Crystal record: Hf3ZrV4Ge4 (I4mm)

This crystal was modelled from HfVGe (P4/nmm) by replacing 25% of the Hf by Zr in an ordered pattern.

Method
We optimised the atoms and lattice with plane-wave r2SCAN in our DFT code, keeping the symmetry. For comparison we relaxed it with the hybrid HSE12 (our DFT code) and PBEsol (our DFT code).

Computing times, on virtual CPUs of a shared AMD EPYC server
Method | k-points | One run
r2SCAN (our DFT code) | 7×7×7 | 2 min on 1 CPU
PBEsol (our DFT code) | 7×7×7 | 77 s on 1 CPU
HSE12 (our DFT code) | 7×7×7 | 84 s on 16 CPUs
One run is the wall time to compute the 12-atom cell from scratch, at fixed geometry with those k-points, plus any analysis of its bands, orbitals and charges, which differs between methods.

HSE12 tends to make a metal's bands too wide and its moments too large, so a GGA is often nearer to measurement. HSE12 is a refit of the screened hybrid HSE06, with more exact exchange. The density of states is a broadened average over interpolated bands, and can be 20% or more from the value at the Fermi level itself.

Structure
The crystal is tetragonal (I4mm). Its primitive cell in fractional coordinates:
a, b, c = 5.219, 5.219, 8.155 Å; α, β, γ = 108.66°, 108.66°, 90°
V 0.0002 0.0002 0.9997
V 0.4995 0.4995 0.9997
V 0.0002 0.4995 0.9997
V 0.4995 0.0002 0.9997
Ge 0.1259 0.1259 0.7518
Ge 0.6257 0.6257 0.7514
Ge 0.3741 0.8741 0.2482
Ge 0.8741 0.3741 0.2482
Zr 0.9312 0.9312 0.3624
Hf 0.4306 0.4306 0.3611
Hf 0.5695 0.0695 0.6391
Hf 0.0695 0.5695 0.6391

Properties
Property | Method and value
Formation energy (eV/atom) | r2SCAN gives −0.708, PBEsol gives −0.695
Volume per atom (Å³) | r2SCAN gives 16.51, HSE12 gives 16.39, PBEsol gives 16.16
Bulk modulus (GPa) | PBEsol gives 167
Density of states within 0.4 eV of E_F (states/eV per atom) | r2SCAN gives 0.43, HSE12 gives 0.29, PBEsol gives 0.46

It has no band gap in r2SCAN, and the states at the Fermi level are mainly V d and Hf d. It has none in HSE12 either. VdW-DF2 in the program VASP disagrees on the formation energy, giving −0.423 eV/atom.

Stability
At 0 K, r2SCAN finds no imaginary vibration at the zone centre.